Relaxed structures: CuAl2Se4

In CuAl2Se4, one Se atom in 16 was replaced by P or Sb. All runs used one cell of 28 atoms, in which the atoms and the lattice relaxed.

CuAl2Se4 (P-42m), relaxed in HSE06 (our DFT code):
{"group": "P-42m", "cell": {"a": 5.258, "c": 5.949}, "sites": [["Al", "2f", 0, 0.5, 0.5], ["Cu", "1a", 0, 0, 0], ["Se", "4n", 0.2625, 0.2625, 0.2466]]}

P substituting for Se in CuAl2Se4 (P-42m), 1 in 16, relaxed in r2SCAN (our DFT code):
28
Lattice="-5.2645 5.3706 -5.9259 -5.2497 -5.2497 6.0224 5.1437 5.1437 5.8294" pbc="T T T"
Se -1.454 6.698 -1.612
Se -3.998 4.029 -1.521
Se -1.455 1.473 -1.445
Se -6.582 1.376 -1.202
Cu -0.22 5.344 -0.035
Se -1.493 3.904 1.426
Se 1.2 6.648 1.411
Se -3.866 1.321 1.508
Al -0.084 2.56 2.838
Al -7.954 0.037 2.935
Al -5.295 2.689 2.907
Al -2.675 5.262 3.026
Al -0.244 7.727 2.993
Al -5.252 -2.554 3.122
Al -2.788 -0.123 3.089
Se 1.328 3.81 4.313
Se -1.342 1.266 4.405
Se -3.898 3.81 4.481
Se -3.994 -1.317 4.724
Cu 0.307 0.307 5.949
Cu -0.027 5.044 5.891
Se -3.935 -3.935 7.397
Se -1.167 -1.167 7.363
Se 3.192 3.192 7.435
Se -1.467 3.772 7.352
P 1.454 1.454 7.558
Al -2.681 -0.03 8.833
Cu 0.14 0.14 11.429

P substituting for Se in CuAl2Se4 (P-42m), 1 in 16, relaxed in PBEsol (our DFT code):
28
Lattice="-5.2101 5.3028 -5.8697 -5.1894 -5.1894 5.9545 5.0968 5.0968 5.785" pbc="T T T"
Se -1.459 6.632 -1.553
Se -3.947 3.964 -1.484
Se -1.48 1.484 -1.363
Se -6.537 1.387 -1.16
Cu -0.206 5.281 -0.033
Se -1.503 3.852 1.381
Se -3.803 1.33 1.451
Al -0.078 2.537 2.804
Al -7.863 0.035 2.889
Al -5.219 2.662 2.897
Al -2.752 -0.135 3.035
Al -2.654 5.202 3.016
Al -0.248 7.648 2.951
Al -5.198 -2.541 3.1
Se 1.329 3.751 4.317
Se -1.338 1.263 4.386
Se -3.819 3.73 4.507
Se -3.916 -1.327 4.71
Cu -0.022 5.004 5.837
Cu 0.302 0.302 5.873
Se -3.839 -3.839 7.271
Se -1.134 -1.134 7.277
Se -3.973 1.408 7.321
Se 3.157 3.157 7.309
Se -1.451 3.707 7.25
P 1.432 1.432 7.46
Al -2.641 -0.009 8.767
Cu 0.16 0.16 11.309

P substituting for Se in CuAl2Se4 (P-42m), 1 in 16, relaxed in HSE06 (our DFT code):
28
Lattice="-5.2367 5.3571 -6.0418 -5.2227 -5.2227 6.1534 5.1023 5.1023 5.9303" pbc="T T T"
Se -1.471 6.687 -1.675
Se -3.989 4.038 -1.587
Se -1.475 1.499 -1.487
Se -6.539 1.37 -1.232
Cu -0.253 5.325 -0.041
Se -1.501 3.874 1.474
Se 1.18 6.609 1.456
Se -3.851 1.315 1.567
Al -0.072 2.533 2.871
Al -7.926 0.063 2.983
Al -5.275 2.695 2.974
Al -2.671 5.226 3.095
Al -0.263 7.666 3.052
Al -5.234 -2.537 3.206
Al -2.793 -0.129 3.164
Se 1.33 3.765 4.367
Se -1.319 1.248 4.455
Se -3.858 3.762 4.555
Se -3.987 -1.302 4.81
Cu -0.032 4.984 6.001
Cu 0.319 0.319 6.052
Se -3.921 -3.921 7.54
Se -1.158 -1.158 7.54
Se -1.484 3.736 7.515
Se 3.133 3.133 7.615
P 1.444 1.444 7.748
Al -2.662 -0.039 9.015
Cu 0.14 0.14 11.609

P substituting for Se in CuAl2Se4 (P-42m), 1 in 16, relaxed in LDA (CP2K):
28
Lattice="-5.1918 5.2474 -5.8087 -5.1238 -5.1238 5.8608 5.0683 5.0683 5.7566" pbc="T T T"
Se -1.466 6.577 -1.514
Se -3.908 3.909 -1.446
Se -1.472 1.458 -1.35
Se -6.502 1.399 -1.178
Cu -0.187 5.234 -0.026
Se -3.761 1.346 1.415
Se -1.49 3.823 1.377
Al -7.788 0.052 2.848
Al -0.071 2.528 2.796
Al -5.167 2.655 2.86
Al -0.229 7.619 2.928
Al -5.128 -2.507 3.035
Al -2.696 -0.106 2.98
Al -2.631 5.188 2.983
Se 1.329 3.726 4.295
Se -1.338 1.284 4.363
Se -3.789 3.72 4.459
Se -3.848 -1.311 4.631
Cu 0.301 0.301 5.822
Cu -0.013 5.005 5.783
Se -3.805 -3.805 7.177
Se -1.126 -1.126 7.184
Se -3.902 1.431 7.223
Se 3.206 3.206 7.215
Se -1.425 3.702 7.186
P 1.454 1.454 7.363
Al -2.592 0.025 8.669
Cu 0.1 0.1 11.287

Sb substituting for Se in CuAl2Se4 (P-42m), 1 in 16, relaxed in r2SCAN (our DFT code):
28
Lattice="-5.469 5.4494 -5.8114 -5.2165 -5.2165 5.7939 5.2361 5.2361 5.829" pbc="T T T"
Al -2.848 5.422 -2.959
Se -4.023 4.006 -1.451
Se -1.553 6.766 -1.459
Se -1.444 1.408 -1.374
Se -6.716 1.504 -1.298
Cu -0.176 5.41 0.004
Se -3.957 1.469 1.421
Se -1.45 3.949 1.437
Al -2.739 0.038 2.932
Al -0.027 2.621 2.852
Al -5.357 2.81 2.875
Al -0.195 7.946 2.95
Al -5.366 -2.388 3
Al -2.621 5.319 3.018
Se -1.443 1.446 4.361
Se 1.317 3.916 4.352
Se -4.041 4.025 4.438
Se -3.945 -1.247 4.513
Cu 0.054 0.054 5.594
Cu 5.148 5.148 5.758
Cu -0.04 5.293 5.815
Se -3.933 -3.933 7.176
Se -3.98 1.512 7.233
Sb 1.548 1.548 7.167
Se -1.5 4.019 7.248
Se -1.151 -1.151 7.256
Se 3.648 3.648 7.285
Al -2.639 0.112 8.686

Sb substituting for Se in CuAl2Se4 (P-42m), 1 in 16, relaxed in PBEsol (our DFT code):
28
Lattice="-5.4356 5.4142 -5.7082 -5.1628 -5.1628 5.6892 5.1842 5.1842 5.7271" pbc="T T T"
Al -2.839 5.376 -2.885
Se -3.953 3.937 -1.351
Se -1.566 6.725 -1.368
Se -1.437 1.418 -1.308
Se -6.712 1.541 -1.241
Cu -0.167 5.342 -0.018
Se -3.914 1.482 1.357
Se -1.458 3.892 1.37
Al -0.038 2.597 2.823
Al -5.316 2.801 2.831
Al -5.303 -2.365 2.916
Al -2.711 0.052 2.885
Al -2.617 5.295 2.935
Al -0.2 7.887 2.904
Se 1.31 3.87 4.34
Se -1.477 1.483 4.357
Se -3.996 3.999 4.4
Se -3.873 -1.276 4.467
Cu 0.03 0.03 5.441
Cu 5.078 5.078 5.673
Cu -0.073 5.269 5.691
Sb 1.56 1.56 6.935
Se -3.887 -3.887 7.026
Se -1.161 -1.161 7.093
Se -3.932 1.522 7.065
Se 3.639 3.639 7.122
Se -1.523 3.978 7.078
Al -2.613 0.12 8.539

Sb substituting for Se in CuAl2Se4 (P-42m), 1 in 16, relaxed in LDA (CP2K):
28
Lattice="-5.3824 5.3604 -5.6863 -5.1271 -5.1271 5.6667 5.1491 5.1491 5.7059" pbc="T T T"
Al -2.804 5.326 -2.875
Se -3.91 3.896 -1.353
Se -1.544 6.669 -1.371
Se -1.432 1.41 -1.303
Se -6.657 1.526 -1.243
Cu -0.154 5.295 -0.016
Se -3.871 1.472 1.349
Se -1.446 3.858 1.367
Al -0.034 2.578 2.811
Al -5.264 2.769 2.821
Al -5.257 -2.363 2.907
Al -2.685 0.049 2.873
Al -2.596 5.253 2.926
Al -0.184 7.825 2.892
Se -1.465 1.473 4.333
Se 1.309 3.839 4.316
Se -3.834 -1.275 4.443
Se -3.95 3.951 4.384
Cu 0.022 0.022 5.434
Cu 5.048 5.048 5.663
Cu -0.065 5.228 5.67
Sb 1.529 1.529 6.926
Se -3.846 -3.846 6.997
Se -3.889 1.511 7.035
Se -1.169 -1.169 7.065
Se 3.621 3.621 7.095
Se -1.502 3.936 7.054
Al -2.591 0.118 8.508
